Relaxed structures: In2GaAlO6

In In2GaAlO6, every O atom was replaced by S or Se. Each began in the structure of In2GaAlO6, and the atoms and the lattice relaxed within its symmetry.

In2GaAlS6 (Cm), relaxed in PBEsol (VASP):
{"group": "Cm", "cell": {"a": 15.539, "b": 3.74, "c": 7.298, "beta": 102.57}, "sites": [["Al", "2a", 0.1632, 0.5, 0.3304], ["Ga", "2a", 0.4141, 0.5, 0.2074], ["In", "2a", 0.0891, 0, 0.8259], ["In", "2a", 0.339, 0, 0.7018], ["S", "2a", 0.0018, 0.5, 0.2071], ["S", "2a", 0.169, 0, 0.5539], ["S", "2a", 0.1814, 0, 0.1362], ["S", "2a", 0.3154, 0.5, 0.922], ["S", "2a", 0.3277, 0.5, 0.4305], ["S", "2a", 0.4992, 0, 0.6849]]}

In2GaAlSe6 (Cm), relaxed in PBEsol (VASP):
{"group": "Cm", "cell": {"a": 16.298, "b": 3.931, "c": 7.692, "beta": 102.71}, "sites": [["Al", "2a", 0.1636, 0.5, 0.3333], ["Ga", "2a", 0.4144, 0.5, 0.2075], ["In", "2a", 0.0866, 0, 0.829], ["In", "2a", 0.3394, 0, 0.7084], ["Se", "2a", 0.0032, 0.5, 0.194], ["Se", "2a", 0.1691, 0, 0.5581], ["Se", "2a", 0.185, 0, 0.1358], ["Se", "2a", 0.3115, 0.5, 0.9232], ["Se", "2a", 0.3293, 0.5, 0.4348], ["Se", "2a", 0.498, 0, 0.6759]]}
